Relaxed structures: PdPtGe

Films of PdPtGe with (11-20) faces were cut to different thicknesses. Each has the bulk's composition, and bare surfaces. The in-plane lattice was held at the bulk's, and all atoms relaxed.

PdPtGe (P3m1), relaxed in PBEsol (VASP):
{"group": "P3m1", "cell": {"a": 4.06, "c": 6.613}, "sites": [["Ge", "1b", "1/3", "2/3", 0.8546], ["Ge", "1c", "2/3", "1/3", 0.3554], ["Pd", "1a", 0, 0, 0.0014], ["Pd", "1b", "1/3", "2/3", 0.2378], ["Pt", "1a", 0, 0, 0.4928], ["Pt", "1c", "2/3", "1/3", 0.7381]]}

The (11-20) surface of PdPtGe (P3m1), 4.1 Å film, relaxed in r2SCAN (VASP):
12
Lattice="6.8164 0 0 0 7.0183 0 0 0 15.0281" pbc="T T F"
Pd 5.195 1.318 6.095
Ge 0.705 0.562 6.214
Pd 6.484 3.817 6.588
Pt 3.636 3.774 6.706
Ge 4.82 5.905 6.696
Pt 1.79 5.678 7.378
Pt 1.79 2.169 7.65
Pt 3.636 0.265 8.322
Ge 4.82 2.396 8.332
Pd 6.484 0.308 8.44
Ge 0.705 4.071 8.814
Pd 5.195 4.827 8.933

The (11-20) surface of PdPtGe (P3m1), 4.1 Å film, relaxed in PBEsol (VASP):
12
Lattice="6.6127 0 0 0 7.0323 0 0 0 15.0281" pbc="T T F"
Pd 4.984 1.354 6.133
Ge 0.691 0.57 6.182
Pd 6.322 3.791 6.601
Ge 4.672 5.933 6.648
Pt 3.535 3.771 6.674
Pt 1.75 5.677 7.368
Pt 1.75 2.161 7.66
Pt 3.535 0.255 8.354
Pd 6.322 0.275 8.427
Ge 4.672 2.417 8.38
Ge 0.691 4.086 8.846
Pd 4.984 4.87 8.895

The (11-20) surface of PdPtGe (P3m1), 6.1 Å film, relaxed in r2SCAN (VASP):
18
Lattice="6.8164 0 0 0 7.0183 0 0 0 17.0561" pbc="T T F"
Ge 0.86 1.087 6.495
Pd 5.186 1.239 6.533
Pd 0.19 3.459 6.452
Ge 4.31 5.881 6.472
Pt 3.447 3.607 6.613
Pt 1.823 5.847 6.696
Pt 3.551 0.057 8.528
Pt 1.79 2.205 8.528
Ge 4.363 2.413 8.528
Ge 0.915 4.539 8.528
Pd 5.265 4.715 8.528
Pd 6.742 6.996 8.528
Pt 3.447 3.607 10.443
Pt 1.823 5.847 10.36
Pd 5.186 1.239 10.523
Ge 0.86 1.087 10.561
Pd 0.19 3.459 10.604
Ge 4.31 5.881 10.584

The (11-20) surface of PdPtGe (P3m1), 6.1 Å film, relaxed in PBEsol (VASP):
18
Lattice="6.6127 0 0 0 7.0323 0 0 0 17.0561" pbc="T T F"
Ge 0.853 1.12 6.472
Pd 4.988 1.222 6.495
Pd 0.085 3.476 6.509
Ge 4.234 5.87 6.453
Pt 3.333 3.601 6.642
Pt 1.753 5.871 6.675
Pt 3.447 0.046 8.528
Pd 6.532 0.004 8.528
Pt 1.742 2.198 8.528
Ge 4.347 2.397 8.528
Ge 0.972 4.549 8.528
Pd 5.107 4.744 8.528
Pt 3.333 3.601 10.414
Pt 1.753 5.871 10.382
Pd 0.085 3.476 10.547
Ge 0.853 1.12 10.584
Pd 4.988 1.222 10.561
Ge 4.234 5.87 10.603

The (11-20) surface of PdPtGe (P3m1), 8.1 Å film, relaxed in r2SCAN (VASP):
24
Lattice="6.8164 0 0 0 7.0183 0 0 0 19.0842" pbc="T T F"
Ge 0.876 1.125 6.492
Pd 5.174 1.173 6.505
Ge 4.273 5.867 6.49
Pd 0.04 3.46 6.584
Pt 3.484 3.582 6.585
Pt 1.797 5.839 6.615
Pt 1.827 2.267 8.524
Ge 4.403 2.388 8.489
Ge 0.988 4.625 8.549
Pd 0.001 7.001 8.53
Pt 3.51 0.032 8.571
Pd 5.256 4.753 8.566
Ge 0.988 1.115 10.535
Pd 5.256 1.243 10.518
Pt 3.51 3.541 10.513
Pd 0.001 3.491 10.555
Pt 1.827 5.776 10.56
Ge 4.403 5.897 10.595
Pt 3.484 0.073 12.499
Pt 1.797 2.33 12.469
Pd 0.04 6.97 12.5
Ge 4.273 2.358 12.594
Ge 0.876 4.634 12.592
Pd 5.174 4.682 12.579

The (11-20) surface of PdPtGe (P3m1), 8.1 Å film, relaxed in PBEsol (VASP):
24
Lattice="6.6127 0 0 0 7.0323 0 0 0 19.0842" pbc="T T F"
Ge 0.878 1.147 6.472
Pd 4.985 1.17 6.48
Ge 4.199 5.859 6.467
Pd 6.601 3.467 6.608
Pt 3.352 3.582 6.598
Pt 1.723 5.854 6.596
Pt 1.761 2.272 8.535
Ge 4.34 2.393 8.482
Ge 0.991 4.633 8.543
Pd 6.605 7.024 8.523
Pt 3.399 0.027 8.564
Pd 5.076 4.765 8.572
Ge 0.991 1.117 10.541
Pd 5.076 1.249 10.512
Pt 3.399 3.543 10.521
Pt 1.761 5.788 10.549
Pd 6.605 3.508 10.561
Ge 4.34 5.909 10.602
Pt 3.352 0.065 12.487
Pt 1.723 2.338 12.488
Pd 6.601 6.983 12.477
Ge 4.199 2.343 12.617
Ge 0.878 4.663 12.612
Pd 4.985 4.686 12.604
